Relaxed structures: Cd3SnSe4

A uniaxial stress strained Cd3SnSe4 along [100]. Positive strain is tensile. The atoms and the rest of the lattice relaxed, so that the only stress is the imposed one.

Cd3SnSe4 (I-42m), relaxed in LDA (VASP):
{"group": "I-42m", "cell": {"a": 6.184, "c": 12.301}, "sites": [["Cd", "2a", 0, 0, 0], ["Cd", "4d", 0, 0.5, 0.25], ["Se", "8i", 0.2341, 0.2341, 0.8678], ["Sn", "2b", 0, 0, 0.5]]}

Cd3SnSe4 (I-42m), relaxed in mBEEF (VASP):
{"group": "I-42m", "cell": {"a": 6.325, "c": 12.594}, "sites": [["Cd", "2a", 0, 0, 0], ["Cd", "4d", 0, 0.5, 0.25], ["Se", "8i", 0.2349, 0.2349, 0.8683], ["Sn", "2b", 0, 0, 0.5]]}

Cd3SnSe4 (I-42m), relaxed in HSEsol (our DFT code):
{"group": "I-42m", "cell": {"a": 6.232, "c": 12.391}, "sites": [["Cd", "2a", 0, 0, 0], ["Cd", "4d", 0, 0.5, 0.25], ["Se", "8i", 0.2336, 0.2336, 0.8676], ["Sn", "2b", 0, 0, 0.5]]}

Cd3SnSe4 (I-42m), -2% uniaxial strain along [100], relaxed in HSE06 (our DFT code):
{"group": "I222", "cell": {"a": 6.183, "b": 6.363, "c": 12.656}, "sites": [["Cd", "2a", 0, 0, 0], ["Cd", "4j", 0, 0.5, 0.2494], ["Se", "8k", 0.2344, 0.234, 0.868], ["Sn", "2c", 0, 0, 0.5]]}

Cd3SnSe4 (I-42m), -2% uniaxial strain along [100], relaxed in PBEsol (our DFT code):
{"group": "I222", "cell": {"a": 6.118, "b": 6.3, "c": 12.525}, "sites": [["Cd", "2a", 0, 0, 0], ["Cd", "4j", 0, 0.5, 0.2489], ["Se", "8k", 0.2348, 0.2337, 0.8679], ["Sn", "2c", 0, 0, 0.5]]}

Cd3SnSe4 (I-42m), -2% uniaxial strain along [100], relaxed in r2SCAN (our DFT code):
{"group": "I222", "cell": {"a": 6.173, "b": 6.356, "c": 12.623}, "sites": [["Cd", "2a", 0, 0, 0], ["Cd", "4j", 0, 0.5, 0.2492], ["Se", "8k", 0.2343, 0.2336, 0.8679], ["Sn", "2c", 0, 0, 0.5]]}

Cd3SnSe4 (I-42m), -2% uniaxial strain along [100], relaxed in r2SCAN+D3(BJ) (our DFT code):
{"group": "I222", "cell": {"a": 6.15, "b": 6.331, "c": 12.562}, "sites": [["Cd", "2a", 0, 0, 0], ["Cd", "4j", 0, 0.5, 0.2491], ["Se", "8k", 0.2335, 0.2328, 0.8675], ["Sn", "2c", 0, 0, 0.5]]}

Cd3SnSe4 (I-42m), -2% uniaxial strain along [100], relaxed in mBEEF (VASP):
{"group": "I222", "cell": {"a": 6.199, "b": 6.388, "c": 12.682}, "sites": [["Cd", "2a", 0, 0, 0], ["Cd", "4j", 0, 0.5, 0.2495], ["Se", "8k", 0.2351, 0.2347, 0.8684], ["Sn", "2c", 0, 0, 0.5]]}

Cd3SnSe4 (I-42m), -2% uniaxial strain along [100], relaxed in HSEsol (our DFT code):
{"group": "I222", "cell": {"a": 6.108, "b": 6.288, "c": 12.498}, "sites": [["Cd", "2a", 0, 0, 0], ["Cd", "4j", 0, 0.5, 0.2491], ["Se", "8k", 0.234, 0.2332, 0.8677], ["Sn", "2c", 0, 0, 0.5]]}

Cd3SnSe4 (I-42m), -2% uniaxial strain along [100], relaxed in LDA (SIESTA):
{"group": "I222", "cell": {"a": 6.053, "b": 6.233, "c": 12.361}, "sites": [["Cd", "2a", 0, 0, 0], ["Cd", "4j", 0, 0.5, 0.2491], ["Se", "8k", 0.2326, 0.2318, 0.867], ["Sn", "2c", 0, 0, 0.5]]}

Cd3SnSe4 (I-42m), -1% uniaxial strain along [100], relaxed in HSE06 (our DFT code):
{"group": "I222", "cell": {"a": 6.246, "b": 6.336, "c": 12.602}, "sites": [["Cd", "2a", 0, 0, 0], ["Cd", "4j", 0, 0.5, 0.2497], ["Se", "8k", 0.2343, 0.2341, 0.868], ["Sn", "2c", 0, 0, 0.5]]}

Cd3SnSe4 (I-42m), -1% uniaxial strain along [100], relaxed in PBEsol (our DFT code):
{"group": "I222", "cell": {"a": 6.18, "b": 6.27, "c": 12.473}, "sites": [["Cd", "2a", 0, 0, 0], ["Cd", "4j", 0, 0.5, 0.2496], ["Se", "8k", 0.2344, 0.2341, 0.8679], ["Sn", "2c", 0, 0, 0.5]]}

Cd3SnSe4 (I-42m), -1% uniaxial strain along [100], relaxed in r2SCAN (our DFT code):
{"group": "I222", "cell": {"a": 6.236, "b": 6.327, "c": 12.567}, "sites": [["Cd", "2a", 0, 0, 0], ["Cd", "4j", 0, 0.5, 0.2496], ["Se", "8k", 0.2342, 0.2338, 0.8679], ["Sn", "2c", 0, 0, 0.5]]}

Cd3SnSe4 (I-42m), -1% uniaxial strain along [100], relaxed in r2SCAN+D3(BJ) (our DFT code):
{"group": "I222", "cell": {"a": 6.212, "b": 6.303, "c": 12.506}, "sites": [["Cd", "2a", 0, 0, 0], ["Cd", "4j", 0, 0.5, 0.2496], ["Se", "8k", 0.2333, 0.233, 0.8674], ["Sn", "2c", 0, 0, 0.5]]}

Cd3SnSe4 (I-42m), -1% uniaxial strain along [100], relaxed in mBEEF (VASP):
{"group": "I222", "cell": {"a": 6.262, "b": 6.356, "c": 12.639}, "sites": [["Cd", "2a", 0, 0, 0], ["Cd", "4j", 0, 0.5, 0.2498], ["Se", "8k", 0.235, 0.2348, 0.8683], ["Sn", "2c", 0, 0, 0.5]]}

Cd3SnSe4 (I-42m), -1% uniaxial strain along [100], relaxed in HSEsol (our DFT code):
{"group": "I222", "cell": {"a": 6.17, "b": 6.26, "c": 12.445}, "sites": [["Cd", "2a", 0, 0, 0], ["Cd", "4j", 0, 0.5, 0.2497], ["Se", "8k", 0.2337, 0.2334, 0.8676], ["Sn", "2c", 0, 0, 0.5]]}

Cd3SnSe4 (I-42m), -1% uniaxial strain along [100], relaxed in LDA (SIESTA):
{"group": "I222", "cell": {"a": 6.115, "b": 6.205, "c": 12.306}, "sites": [["Cd", "2a", 0, 0, 0], ["Cd", "4j", 0, 0.5, 0.2495], ["Se", "8k", 0.2324, 0.232, 0.8669], ["Sn", "2c", 0, 0, 0.5]]}

Cd3SnSe4 (I-42m), +1% uniaxial strain along [100], relaxed in HSE06 (our DFT code):
{"group": "I222", "cell": {"a": 6.282, "b": 6.372, "c": 12.493}, "sites": [["Cd", "2a", 0, 0, 0], ["Cd", "4j", 0, 0.5, 0.2497], ["Se", "8k", 0.2343, 0.2341, 0.1321], ["Sn", "2c", 0, 0, 0.5]]}

Cd3SnSe4 (I-42m), +1% uniaxial strain along [100], relaxed in PBEsol (our DFT code):
{"group": "I222", "cell": {"a": 6.214, "b": 6.305, "c": 12.365}, "sites": [["Cd", "2a", 0, 0, 0], ["Cd", "4j", 0, 0.5, 0.2495], ["Se", "8k", 0.2345, 0.2341, 0.1321], ["Sn", "2c", 0, 0, 0.5]]}

Cd3SnSe4 (I-42m), +1% uniaxial strain along [100], relaxed in r2SCAN (our DFT code):
{"group": "I222", "cell": {"a": 6.271, "b": 6.362, "c": 12.457}, "sites": [["Cd", "2a", 0, 0, 0], ["Cd", "4j", 0, 0.5, 0.2496], ["Se", "8k", 0.2342, 0.2339, 0.1322], ["Sn", "2c", 0, 0, 0.5]]}

Cd3SnSe4 (I-42m), +1% uniaxial strain along [100], relaxed in r2SCAN+D3(BJ) (our DFT code):
{"group": "I222", "cell": {"a": 6.247, "b": 6.338, "c": 12.393}, "sites": [["Cd", "2a", 0, 0, 0], ["Cd", "4j", 0, 0.5, 0.2496], ["Se", "8k", 0.2333, 0.233, 0.1326], ["Sn", "2c", 0, 0, 0.5]]}

Cd3SnSe4 (I-42m), +1% uniaxial strain along [100], relaxed in mBEEF (VASP):
{"group": "I222", "cell": {"a": 6.294, "b": 6.389, "c": 12.548}, "sites": [["Cd", "2a", 0, 0, 0], ["Cd", "4j", 0, 0.5, 0.2495], ["Se", "8k", 0.2351, 0.2347, 0.1317], ["Sn", "2c", 0, 0, 0.5]]}

Cd3SnSe4 (I-42m), +1% uniaxial strain along [100], relaxed in HSEsol (our DFT code):
{"group": "I222", "cell": {"a": 6.204, "b": 6.295, "c": 12.336}, "sites": [["Cd", "2a", 0, 0, 0], ["Cd", "4j", 0, 0.5, 0.2496], ["Se", "8k", 0.2338, 0.2335, 0.1324], ["Sn", "2c", 0, 0, 0.5]]}

Cd3SnSe4 (I-42m), +1% uniaxial strain along [100], relaxed in LDA (SIESTA):
{"group": "I222", "cell": {"a": 6.148, "b": 6.238, "c": 12.194}, "sites": [["Cd", "2a", 0, 0, 0], ["Cd", "4j", 0, 0.5, 0.2495], ["Se", "8k", 0.2324, 0.2321, 0.1331], ["Sn", "2c", 0, 0, 0.5]]}

Cd3SnSe4 (I-42m), +2% uniaxial strain along [100], relaxed in HSE06 (our DFT code):
{"group": "I222", "cell": {"a": 6.254, "b": 6.435, "c": 12.44}, "sites": [["Cd", "2a", 0, 0, 0], ["Cd", "4j", 0, 0.5, 0.2495], ["Se", "8k", 0.2344, 0.2341, 0.1321], ["Sn", "2c", 0, 0, 0.5]]}

Cd3SnSe4 (I-42m), +2% uniaxial strain along [100], relaxed in PBEsol (our DFT code):
{"group": "I222", "cell": {"a": 6.184, "b": 6.367, "c": 12.313}, "sites": [["Cd", "2a", 0, 0, 0], ["Cd", "4j", 0, 0.5, 0.2491], ["Se", "8k", 0.2347, 0.2339, 0.1321], ["Sn", "2c", 0, 0, 0.5]]}

Cd3SnSe4 (I-42m), +2% uniaxial strain along [100], relaxed in r2SCAN (our DFT code):
{"group": "I222", "cell": {"a": 6.243, "b": 6.425, "c": 12.402}, "sites": [["Cd", "2a", 0, 0, 0], ["Cd", "4j", 0, 0.5, 0.2492], ["Se", "8k", 0.2343, 0.2337, 0.1322], ["Sn", "2c", 0, 0, 0.5]]}

Cd3SnSe4 (I-42m), +2% uniaxial strain along [100], relaxed in LDA (VASP):
{"group": "I222", "cell": {"a": 6.124, "b": 6.307, "c": 12.198}, "sites": [["Cd", "2a", 0, 0, 0], ["Cd", "4j", 0, 0.5, 0.2488], ["Se", "8k", 0.2347, 0.2335, 0.1323], ["Sn", "2c", 0, 0, 0.5]]}

Cd3SnSe4 (I-42m), +2% uniaxial strain along [100], relaxed in r2SCAN+D3(BJ) (our DFT code):
{"group": "I222", "cell": {"a": 6.22, "b": 6.401, "c": 12.336}, "sites": [["Cd", "2a", 0, 0, 0], ["Cd", "4j", 0, 0.5, 0.2492], ["Se", "8k", 0.2334, 0.2329, 0.1327], ["Sn", "2c", 0, 0, 0.5]]}

Cd3SnSe4 (I-42m), +2% uniaxial strain along [100], relaxed in mBEEF (VASP):
{"group": "I222", "cell": {"a": 6.263, "b": 6.452, "c": 12.5}, "sites": [["Cd", "2a", 0, 0, 0], ["Cd", "4j", 0, 0.5, 0.2489], ["Se", "8k", 0.2354, 0.2345, 0.1317], ["Sn", "2c", 0, 0, 0.5]]}

Cd3SnSe4 (I-42m), +2% uniaxial strain along [100], relaxed in HSEsol (our DFT code):
{"group": "I222", "cell": {"a": 6.176, "b": 6.357, "c": 12.282}, "sites": [["Cd", "2a", 0, 0, 0], ["Cd", "4j", 0, 0.5, 0.2492], ["Se", "8k", 0.234, 0.2333, 0.1324], ["Sn", "2c", 0, 0, 0.5]]}

Cd3SnSe4 (I-42m), +2% uniaxial strain along [100], other dimensions held, relaxed in HSE06 (our DFT code):
{"group": "I222", "cell": {"a": 6.309, "b": 6.435, "c": 12.548}, "sites": [["Cd", "2a", 0, 0, 0], ["Cd", "4j", 0, 0.5, 0.2497], ["Se", "8k", 0.2344, 0.2342, 0.132], ["Sn", "2c", 0, 0, 0.5]]}

Cd3SnSe4 (I-42m), +2% uniaxial strain along [100], other dimensions held, relaxed in PBEsol (our DFT code):
{"group": "I222", "cell": {"a": 6.242, "b": 6.367, "c": 12.418}, "sites": [["Cd", "2a", 0, 0, 0], ["Cd", "4j", 0, 0.5, 0.2494], ["Se", "8k", 0.2346, 0.2341, 0.1321], ["Sn", "2c", 0, 0, 0.5]]}

Cd3SnSe4 (I-42m), +2% uniaxial strain along [100], other dimensions held, relaxed in r2SCAN (our DFT code):
{"group": "I222", "cell": {"a": 6.299, "b": 6.425, "c": 12.513}, "sites": [["Cd", "2a", 0, 0, 0], ["Cd", "4j", 0, 0.5, 0.2496], ["Se", "8k", 0.2343, 0.2339, 0.1321], ["Sn", "2c", 0, 0, 0.5]]}

Cd3SnSe4 (I-42m), +2% uniaxial strain along [100], other dimensions held, relaxed in r2SCAN+D3(BJ) (our DFT code):
{"group": "I222", "cell": {"a": 6.275, "b": 6.401, "c": 12.451}, "sites": [["Cd", "2a", 0, 0, 0], ["Cd", "4j", 0, 0.5, 0.2496], ["Se", "8k", 0.2332, 0.2329, 0.1327], ["Sn", "2c", 0, 0, 0.5]]}

Cd3SnSe4 (I-42m), +2% uniaxial strain along [100], other dimensions held, relaxed in mBEEF (VASP):
{"group": "I222", "cell": {"a": 6.326, "b": 6.452, "c": 12.593}, "sites": [["Cd", "2a", 0, 0, 0], ["Cd", "4j", 0, 0.5, 0.2496], ["Se", "8k", 0.2352, 0.2349, 0.1316], ["Sn", "2c", 0, 0, 0.5]]}

Cd3SnSe4 (I-42m), +2% uniaxial strain along [100], other dimensions held, relaxed in HSEsol (our DFT code):
{"group": "I222", "cell": {"a": 6.232, "b": 6.357, "c": 12.392}, "sites": [["Cd", "2a", 0, 0, 0], ["Cd", "4j", 0, 0.5, 0.2495], ["Se", "8k", 0.2339, 0.2335, 0.1323], ["Sn", "2c", 0, 0, 0.5]]}

Cd3SnSe4 (I-42m), +2% uniaxial strain along [100], other dimensions held, relaxed in LDA (SIESTA):
{"group": "I222", "cell": {"a": 6.177, "b": 6.3, "c": 12.25}, "sites": [["Cd", "2a", 0, 0, 0], ["Cd", "4j", 0, 0.5, 0.2496], ["Se", "8k", 0.2325, 0.2323, 0.1331], ["Sn", "2c", 0, 0, 0.5]]}
